Relaxed structures: YNbO4

The crystal structure of YNbO4 at 5 GPa was changed from P-4m2 to C2/c or I41/a. The composition was held, and the atoms and the lattice relaxed at 5 GPa within each structure's symmetry.

YNbO4 (P-4m2), at 5 GPa, relaxed in PBEsol (VASP):
{"group": "P-4m2", "cell": {"a": 3.531, "c": 5.277}, "sites": [["Nb", "1c", 0.5, 0.5, 0.5], ["O", "2g", 0, 0.5, 0.2349], ["O", "2g", 0, 0.5, 0.6828], ["Y", "1a", 0, 0, 0]]}

YNbO4 (C2/c), at 5 GPa, relaxed in r2SCAN (VASP):
{"group": "C2/c", "cell": {"a": 7.007, "b": 10.833, "c": 5.049, "beta": 131.65}, "sites": [["Nb", "4e", 0, 0.3926, 0.25], ["O", "8f", 0.1623, 0.2875, 0.1648], ["O", "8f", 0.2456, 0.4687, 0.7059], ["Y", "4e", 0, 0.1288, 0.75]]}

YNbO4 (C2/c), at 5 GPa, relaxed in PBEsol (VASP):
{"group": "C2/c", "cell": {"a": 6.932, "b": 10.753, "c": 5.017, "beta": 131.3}, "sites": [["Nb", "4e", 0, 0.3947, 0.25], ["O", "8f", 0.1615, 0.2868, 0.164], ["O", "8f", 0.2451, 0.4697, 0.7109], ["Y", "4e", 0, 0.1295, 0.75]]}

YNbO4 (I41/a), at 5 GPa, relaxed in r2SCAN (VASP):
{"group": "I4_1/a", "origin": 2, "cell": {"a": 5.151, "c": 10.813}, "sites": [["Nb", "4b", 0, 0.25, 0.625], ["O", "16f", 0.1826, 0.4979, 0.7167], ["Y", "4a", 0, 0.25, 0.125]]}

YNbO4 (I41/a), at 5 GPa, relaxed in PBEsol (VASP):
{"group": "I4_1/a", "origin": 2, "cell": {"a": 5.122, "c": 10.705}, "sites": [["Nb", "4b", 0, 0.25, 0.625], ["O", "16f", 0.1858, 0.4971, 0.7181], ["Y", "4a", 0, 0.25, 0.125]]}
